Relaxed structures: TaWS2Te2

In TaWS2Te2, every W atom was replaced by Nb, Mo or Sn. Each began in the structure of TaWS2Te2, and the atoms and the lattice relaxed within its symmetry.

TaNbS2Te2 (P-6m2), relaxed in PBE+D3(BJ):
{"group": "P-6m2", "cell": {"a": 3.378, "c": 13.108}, "sites": [["Nb", "1d", "1/3", "2/3", 0.5], ["S", "2h", "1/3", "2/3", 0.1175], ["Ta", "1a", 0, 0, 0], ["Te", "2g", 0, 0, 0.3474]]}

TaSnS2Te2 (P-6m2), unstable to distortion according to a learned potential, relaxed in PBE+D3(BJ):
{"group": "P-6m2", "cell": {"a": 3.316, "c": 14.659}, "sites": [["S", "2h", "1/3", "2/3", 0.1065], ["Sn", "1d", "1/3", "2/3", 0.5], ["Ta", "1a", 0, 0, 0], ["Te", "2g", 0, 0, 0.317]]}
